Relaxed structures: Ca2Zn2Bi3

In Ca2Zn2Bi3, one Bi atom in 12 (next to 1 Bi, 6 Ca and 1 Zn) was replaced by In or Pb. All runs used one cell of 28 atoms, in which the atoms and the lattice relaxed.

Ca2Zn2Bi3 (P-1), relaxed in HISS (our DFT code):
{"group": "P-1", "cell": {"a": 4.599, "b": 8.813, "c": 10.489, "alpha": 80.37, "beta": 77.35, "gamma": 74.88}, "sites": [["Bi", "2i", 0.1176, 0.7294, 0.0358], ["Bi", "2i", 0.3363, 0.0061, 0.3215], ["Bi", "2i", 0.4082, 0.5476, 0.636], ["Ca", "2i", 0.0932, 0.2539, 0.5595], ["Ca", "2i", 0.2403, 0.3578, 0.1614], ["Zn", "2i", 0.092, 0.9792, 0.8368], ["Zn", "2i", 0.4616, 0.2651, 0.8112]]}

Ca2Zn2Bi3 (P-1), relaxed in HSE06 (our DFT code):
{"group": "P-1", "cell": {"a": 4.628, "b": 8.8, "c": 10.463, "alpha": 80.64, "beta": 77.24, "gamma": 74.76}, "sites": [["Bi", "2i", 0.1181, 0.7282, 0.0358], ["Bi", "2i", 0.3343, 0.0065, 0.3255], ["Bi", "2i", 0.4056, 0.5533, 0.6357], ["Ca", "2i", 0.0885, 0.258, 0.5647], ["Ca", "2i", 0.241, 0.3569, 0.1609], ["Zn", "2i", 0.0935, 0.9782, 0.8346], ["Zn", "2i", 0.4609, 0.2678, 0.8099]]}

Ca2Zn2Bi3 (P-1), relaxed in LDA (CP2K):
{"group": "P-1", "cell": {"a": 4.558, "b": 8.521, "c": 10.103, "alpha": 81.33, "beta": 76.97, "gamma": 74.49}, "sites": [["Bi", "2i", 0.1154, 0.7298, 0.0395], ["Bi", "2i", 0.3325, 0.0072, 0.329], ["Bi", "2i", 0.3975, 0.5715, 0.6339], ["Ca", "2i", 0.0811, 0.2618, 0.5757], ["Ca", "2i", 0.2424, 0.3572, 0.1577], ["Zn", "2i", 0.0977, 0.9734, 0.8304], ["Zn", "2i", 0.4561, 0.283, 0.8048]]}

In substituting for Bi (next to 1 Bi, 6 Ca and 1 Zn) in Ca2Zn2Bi3 (P-1), 1 in 12, relaxed in r2SCAN (our DFT code):
28
Lattice="-8.4892 -2.2506 -0.0451 -0.0155 9.0545 0.0055 -1.0798 2.2589 -10.2603" pbc="T T T"
Bi -3.307 2.271 -9.924
Bi -3.3 6.732 -9.79
Ca -6.321 2.325 -8.711
Ca -6.378 6.762 -8.674
Zn -9.209 0.077 -8.605
Zn -9.177 4.552 -8.615
Zn -3.099 9.075 -8.324
Zn -3.212 4.444 -8.152
Bi -9.033 2.327 -6.973
Bi -9.114 6.833 -6.996
In -5.381 4.527 -6.544
Bi -5.309 9.074 -6.547
Ca -2.716 2.286 -5.793
Ca -2.741 6.792 -5.842
Ca -6.842 6.791 -4.497
Ca -6.815 2.25 -4.449
Bi -4.301 4.54 -3.832
Bi -4.22 -0.016 -3.736
Bi -0.456 2.248 -3.304
Bi -0.482 6.757 -3.319
Zn -6.456 -0.005 -2.012
Zn -6.461 4.572 -2.03
Ca -3.239 2.337 -1.67
Zn -0.427 4.514 -1.664
Zn -0.399 9.016 -1.706
Ca -3.232 6.694 -1.624
Bi -6.285 2.293 -0.469
Bi -6.272 6.811 -0.396

In substituting for Bi (next to 1 Bi, 6 Ca and 1 Zn) in Ca2Zn2Bi3 (P-1), 1 in 12, relaxed in PBEsol (our DFT code):
28
Lattice="-8.3021 -2.249 -0.0057 -0.0189 9.0622 0.001 -1.0119 2.2662 -10.0623" pbc="T T T"
Bi -3.172 2.29 -9.723
Bi -3.155 6.758 -9.575
Ca -6.151 2.317 -8.531
Ca -6.194 6.782 -8.49
Zn -8.934 0.073 -8.321
Zn -8.879 4.556 -8.337
Zn -3.062 9.107 -8.131
Zn -3.189 4.463 -7.984
Bi -8.797 2.331 -6.704
Bi -8.871 6.83 -6.729
In -5.386 4.526 -6.387
Bi -5.292 9.094 -6.395
Ca -2.726 2.282 -5.765
Ca -2.775 6.799 -5.845
Ca -6.579 6.819 -4.276
Ca -6.549 2.248 -4.226
Bi -4.094 4.551 -3.75
Bi -3.986 -0.015 -3.65
Bi -0.475 6.768 -3.377
Bi -0.434 2.263 -3.328
Zn -6.237 -0.011 -1.955
Zn -6.281 4.571 -1.991
Zn -0.418 9.023 -1.766
Zn -0.44 4.538 -1.708
Ca -3.142 2.35 -1.611
Ca -3.145 6.703 -1.568
Bi -6.147 2.294 -0.442
Bi -6.151 6.803 -0.371

In substituting for Bi (next to 1 Bi, 6 Ca and 1 Zn) in Ca2Zn2Bi3 (P-1), 1 in 12, relaxed in HSE06 (our DFT code):
28
Lattice="-8.5089 -2.2548 -0.0537 -0.0186 9.083 0.0073 -1.0929 2.2643 -10.3165" pbc="T T T"
Bi -3.338 2.269 -10
Bi -3.332 6.749 -9.845
Ca -6.343 2.328 -8.776
Zn -9.25 0.09 -8.661
Zn -9.214 4.572 -8.667
Ca -6.41 6.797 -8.728
Zn -3.103 9.106 -8.382
Zn -3.202 4.443 -8.219
Bi -9.05 2.346 -7.007
Bi -9.145 6.865 -7.035
In -5.399 4.543 -6.589
Bi -5.319 9.108 -6.57
Ca -2.715 2.296 -5.792
Ca -2.738 6.82 -5.847
Ca -6.839 2.246 -4.479
Ca -6.874 6.818 -4.541
Bi -4.335 4.555 -3.868
Bi -4.239 -0.018 -3.767
Bi -0.46 2.251 -3.324
Bi -0.487 6.767 -3.346
Zn -6.484 -0.001 -2.013
Zn -6.497 4.591 -2.036
Ca -3.253 2.35 -1.689
Zn -0.425 4.524 -1.664
Zn -0.407 9.034 -1.723
Ca -3.249 6.703 -1.644
Bi -6.291 2.308 -0.47
Bi -6.286 6.837 -0.399

In substituting for Bi (next to 1 Bi, 6 Ca and 1 Zn) in Ca2Zn2Bi3 (P-1), 1 in 12, relaxed in LDA (CP2K):
28
Lattice="-8.2264 -2.2207 -0.0116 -0.0159 8.9371 0.0024 -1.0087 2.233 -9.952" pbc="T T T"
Bi -3.157 2.255 -9.617
Bi -3.144 6.661 -9.483
Ca -6.093 2.291 -8.429
Ca -6.138 6.677 -8.394
Zn -8.868 0.067 -8.256
Zn -8.823 4.49 -8.274
Zn -3.042 8.974 -8.04
Zn -3.155 4.402 -7.894
Bi -8.726 2.295 -6.66
Bi -8.797 6.732 -6.683
In -5.312 4.465 -6.32
Bi -5.239 8.962 -6.336
Ca -2.724 6.702 -5.752
Ca -2.679 2.251 -5.685
Ca -6.548 6.713 -4.263
Ca -6.522 2.224 -4.219
Bi -4.067 4.485 -3.702
Bi -3.962 -0.015 -3.61
Bi -0.43 2.227 -3.275
Bi -0.47 6.676 -3.309
Zn -6.221 4.507 -1.967
Zn -6.18 -0.012 -1.949
Zn -0.426 4.467 -1.674
Zn -0.391 8.901 -1.717
Ca -3.118 2.311 -1.598
Ca -3.119 6.614 -1.556
Bi -6.084 2.258 -0.436
Bi -6.078 6.713 -0.36

Pb substituting for Bi (next to 1 Bi, 6 Ca and 1 Zn) in Ca2Zn2Bi3 (P-1), 1 in 12, relaxed in r2SCAN (our DFT code):
28
Lattice="-8.4601 -2.2794 -0.0469 -0.0056 9.1366 0.0011 -1.076 2.2835 -10.1903" pbc="T T T"
Bi -3.299 2.299 -9.852
Bi -3.276 6.831 -9.784
Ca -6.306 2.301 -8.602
Ca -6.319 6.845 -8.59
Zn -9.174 0.025 -8.547
Zn -9.149 4.568 -8.533
Zn -3.099 9.157 -8.271
Zn -3.213 4.541 -8.15
Bi -9.072 2.294 -6.926
Bi -9.099 6.867 -6.928
Pb -5.431 4.567 -6.503
Bi -5.319 9.142 -6.513
Ca -2.789 2.306 -5.786
Ca -2.799 6.838 -5.813
Ca -6.753 2.282 -4.467
Ca -6.755 6.853 -4.466
Bi -4.189 -0.004 -3.709
Bi -4.218 4.576 -3.75
Bi -0.43 2.282 -3.309
Bi -0.44 6.843 -3.324
Zn -6.424 0.001 -1.984
Zn -6.416 4.579 -2.002
Ca -3.208 2.332 -1.653
Zn -0.379 4.572 -1.689
Zn -0.374 9.119 -1.708
Ca -3.195 6.803 -1.632
Bi -6.232 2.294 -0.416
Bi -6.227 6.856 -0.397

Pb substituting for Bi (next to 1 Bi, 6 Ca and 1 Zn) in Ca2Zn2Bi3 (P-1), 1 in 12, relaxed in PBEsol (our DFT code):
28
Lattice="-8.2888 -2.2777 -0.0189 -0.0084 9.1409 0.0004 -1.0227 2.2857 -9.9885" pbc="T T T"
Bi -3.195 2.304 -9.649
Bi -3.162 6.843 -9.568
Ca -6.168 2.301 -8.425
Ca -6.175 6.852 -8.415
Zn -8.935 0.026 -8.278
Zn -8.893 4.572 -8.261
Zn -3.068 9.17 -8.077
Zn -3.171 4.544 -7.98
Bi -8.861 2.296 -6.661
Bi -8.887 6.871 -6.668
Bi -5.312 9.151 -6.359
Pb -5.414 4.569 -6.346
Ca -2.803 2.302 -5.758
Ca -2.818 6.847 -5.796
Ca -6.518 6.868 -4.253
Ca -6.511 2.278 -4.248
Bi -4.024 4.582 -3.674
Bi -3.979 -0.004 -3.631
Bi -0.434 6.847 -3.371
Bi -0.418 2.287 -3.337
Zn -6.249 4.583 -1.962
Zn -6.236 -0.003 -1.94
Zn -0.394 9.12 -1.752
Zn -0.398 4.583 -1.729
Ca -3.119 2.339 -1.599
Ca -3.112 6.807 -1.581
Bi -6.112 2.296 -0.402
Bi -6.112 6.855 -0.378

Pb substituting for Bi (next to 1 Bi, 6 Ca and 1 Zn) in Ca2Zn2Bi3 (P-1), 1 in 12, relaxed in HISS (our DFT code):
28
Lattice="-8.5093 -2.2751 -0.0737 0 9.0987 0.0016 -1.1124 2.2728 -10.2708" pbc="T T T"
Bi -3.357 2.282 -9.939
Bi -3.333 6.8 -9.877
Zn -9.271 0.021 -8.672
Ca -6.365 2.283 -8.685
Zn -9.244 4.543 -8.655
Ca -6.379 6.817 -8.672
Zn -3.105 9.112 -8.363
Zn -3.201 4.52 -8.24
Bi -9.144 2.278 -7.044
Bi -9.175 6.835 -7.047
Pb -5.401 4.543 -6.57
Bi -5.303 9.099 -6.563
Ca -2.761 2.299 -5.764
Ca -2.762 6.806 -5.784
Ca -6.86 2.273 -4.586
Ca -6.863 6.813 -4.588
Bi -4.282 -0.006 -3.765
Bi -4.309 4.555 -3.799
Bi -0.437 2.272 -3.299
Bi -0.444 6.812 -3.307
Zn -6.497 0 -2.001
Zn -6.481 4.556 -2.015
Ca -3.238 2.32 -1.683
Zn -0.37 4.551 -1.669
Ca -3.227 6.772 -1.665
Zn -0.372 9.083 -1.692
Bi -6.264 2.281 -0.434
Bi -6.262 6.827 -0.422

Pb substituting for Bi (next to 1 Bi, 6 Ca and 1 Zn) in Ca2Zn2Bi3 (P-1), 1 in 12, relaxed in HSE06 (our DFT code):
28
Lattice="-8.4757 -2.2872 -0.0482 -0.0068 9.1723 0.0015 -1.0795 2.2921 -10.2315" pbc="T T T"
Bi -3.322 2.305 -9.91
Bi -3.293 6.858 -9.83
Zn -9.202 0.031 -8.58
Ca -6.318 2.305 -8.634
Zn -9.171 4.59 -8.56
Ca -6.332 6.878 -8.62
Zn -3.089 9.195 -8.317
Zn -3.195 4.554 -8.198
Bi -9.088 2.306 -6.939
Bi -9.116 6.9 -6.94
Pb -5.434 4.584 -6.531
Bi -5.321 9.179 -6.528
Ca -2.793 2.316 -5.785
Ca -2.804 6.867 -5.818
Ca -6.766 2.288 -4.497
Ca -6.77 6.88 -4.499
Bi -4.236 4.595 -3.772
Bi -4.203 -0.005 -3.731
Bi -0.442 6.866 -3.354
Bi -0.432 2.29 -3.336
Zn -6.451 0.002 -1.978
Zn -6.44 4.596 -1.998
Ca -3.217 2.347 -1.668
Zn -0.377 4.59 -1.698
Zn -0.378 9.151 -1.724
Ca -3.208 6.823 -1.65
Bi -6.234 2.304 -0.409
Bi -6.234 6.883 -0.393

Pb substituting for Bi (next to 1 Bi, 6 Ca and 1 Zn) in Ca2Zn2Bi3 (P-1), 1 in 12, relaxed in LDA (CP2K):
28
Lattice="-8.2159 -2.245 -0.0186 -0.0084 9.01 -0.0004 -1.0139 2.2538 -9.8748" pbc="T T T"
Bi -3.173 2.276 -9.538
Bi -3.147 6.743 -9.465
Ca -6.106 2.279 -8.32
Ca -6.115 6.744 -8.31
Zn -8.867 0.026 -8.207
Zn -8.831 4.507 -8.195
Zn -3.05 9.039 -7.986
Zn -3.154 4.483 -7.873
Bi -8.787 2.265 -6.613
Bi -8.813 6.771 -6.62
Pb -5.337 4.504 -6.27
Bi -5.257 9.02 -6.295
Ca -2.746 2.269 -5.672
Ca -2.762 6.752 -5.705
Ca -6.49 2.249 -4.234
Ca -6.496 6.766 -4.24
Bi -3.954 -0.004 -3.586
Bi -4.001 4.517 -3.635
Bi -0.413 2.252 -3.275
Bi -0.431 6.751 -3.302
Zn -6.174 -0.006 -1.924
Zn -6.189 4.52 -1.945
Zn -0.386 4.514 -1.688
Zn -0.37 8.991 -1.702
Ca -3.099 2.304 -1.586
Ca -3.091 6.712 -1.565
Bi -6.052 2.262 -0.397
Bi -6.045 6.757 -0.364
